Relaxed structures: LiLaNb2O7

In LiLaNb2O7, every Nb atom was replaced by V, Sb or Ta. Each began in the structure of LiLaNb2O7, and the atoms and the lattice relaxed within its symmetry.

LiLaNb2O7 (I-4m2), unstable to distortion according to a learned potential, relaxed in r2SCAN (VASP):
{"group": "I-4m2", "cell": {"a": 3.87, "c": 19.665}, "sites": [["La", "2a", 0, 0, 0], ["Li", "2d", 0, 0.5, 0.75], ["Nb", "4e", 0, 0, 0.3831], ["O", "2b", 0, 0, 0.5], ["O", "4e", 0, 0, 0.2927], ["O", "4f", 0, 0.5, 0.0933], ["O", "4f", 0, 0.5, 0.5959]]}

LiLaNb2O7 (I-4m2), unstable to distortion according to a learned potential, relaxed in PBEsol (Quantum ESPRESSO):
{"group": "I-4m2", "cell": {"a": 3.862, "c": 19.612}, "sites": [["La", "2a", 0, 0, 0], ["Li", "2d", 0, 0.5, 0.75], ["Nb", "4e", 0, 0, 0.3846], ["O", "2b", 0, 0, 0.5], ["O", "4e", 0, 0, 0.2938], ["O", "4f", 0, 0.5, 0.0921], ["O", "4f", 0, 0.5, 0.5946]]}

LiLaV2O7 (I-4m2), relaxed in PBEsol (Quantum ESPRESSO):
{"group": "I-4m2", "cell": {"a": 3.662, "c": 19.088}, "sites": [["La", "2a", 0, 0, 0], ["Li", "2d", 0, 0.5, 0.75], ["O", "2b", 0, 0, 0.5], ["O", "4e", 0, 0, 0.2963], ["O", "4f", 0, 0.5, 0.0977], ["O", "4f", 0, 0.5, 0.6002], ["V", "4e", 0, 0, 0.3824]]}

LiLaSb2O7 (I-4m2), unstable to distortion according to a learned potential, relaxed in r2SCAN (VASP):
{"group": "I-4m2", "cell": {"a": 3.892, "c": 19.713}, "sites": [["La", "2a", 0, 0, 0], ["Li", "2d", 0, 0.5, 0.75], ["O", "2b", 0, 0, 0.5], ["O", "4e", 0, 0, 0.2941], ["O", "4f", 0, 0.5, 0.0865], ["O", "4f", 0, 0.5, 0.5881], ["Sb", "4e", 0, 0, 0.3874]]}

LiLaSb2O7 (I-4m2), unstable to distortion according to a learned potential, relaxed in PBEsol (Quantum ESPRESSO):
{"group": "I-4m2", "cell": {"a": 3.904, "c": 19.755}, "sites": [["La", "2a", 0, 0, 0], ["Li", "2d", 0, 0.5, 0.75], ["O", "2b", 0, 0, 0.5], ["O", "4e", 0, 0, 0.2939], ["O", "4f", 0, 0.5, 0.0851], ["O", "4f", 0, 0.5, 0.5867], ["Sb", "4e", 0, 0, 0.3875]]}

LiLaTa2O7 (I-4m2), unstable to distortion according to a learned potential, relaxed in r2SCAN (VASP):
{"group": "I-4m2", "cell": {"a": 3.872, "c": 19.776}, "sites": [["La", "2a", 0, 0, 0], ["Li", "2d", 0, 0.5, 0.75], ["O", "2b", 0, 0, 0.5], ["O", "4e", 0, 0, 0.2934], ["O", "4f", 0, 0.5, 0.0927], ["O", "4f", 0, 0.5, 0.595], ["Ta", "4e", 0, 0, 0.384]]}

LiLaTa2O7 (I-4m2), unstable to distortion according to a learned potential, relaxed in PBEsol (Quantum ESPRESSO):
{"group": "I-4m2", "cell": {"a": 3.868, "c": 19.708}, "sites": [["La", "2a", 0, 0, 0], ["Li", "2d", 0, 0.5, 0.75], ["O", "2b", 0, 0, 0.5], ["O", "4e", 0, 0, 0.2943], ["O", "4f", 0, 0.5, 0.0915], ["O", "4f", 0, 0.5, 0.5937], ["Ta", "4e", 0, 0, 0.3854]]}

LiLaV2O7 (I-4m2), held on the lattice of LiLaNb2O7, relaxed in r2SCAN (VASP):
{"group": "I-4m2", "cell": {"a": 3.869, "c": 19.667}, "sites": [["La", "2a", 0, 0, 0], ["Li", "2d", 0, 0.5, 0.75], ["O", "2b", 0, 0, 0.5], ["O", "4e", 0, 0, 0.3083], ["O", "4f", 0, 0.5, 0.0911], ["O", "4f", 0, 0.5, 0.5932], ["V", "4e", 0, 0, 0.3925]]}

LiLaV2O7 (I-4m2), held on the lattice of LiLaNb2O7, relaxed in PBEsol (Quantum ESPRESSO):
{"group": "I-4m2", "cell": {"a": 3.862, "c": 19.61}, "sites": [["La", "2a", 0, 0, 0], ["Li", "2d", 0, 0.5, 0.75], ["O", "2b", 0, 0, 0.5], ["O", "4e", 0, 0, 0.3095], ["O", "4f", 0, 0.5, 0.0901], ["O", "4f", 0, 0.5, 0.5922], ["V", "4e", 0, 0, 0.3938]]}
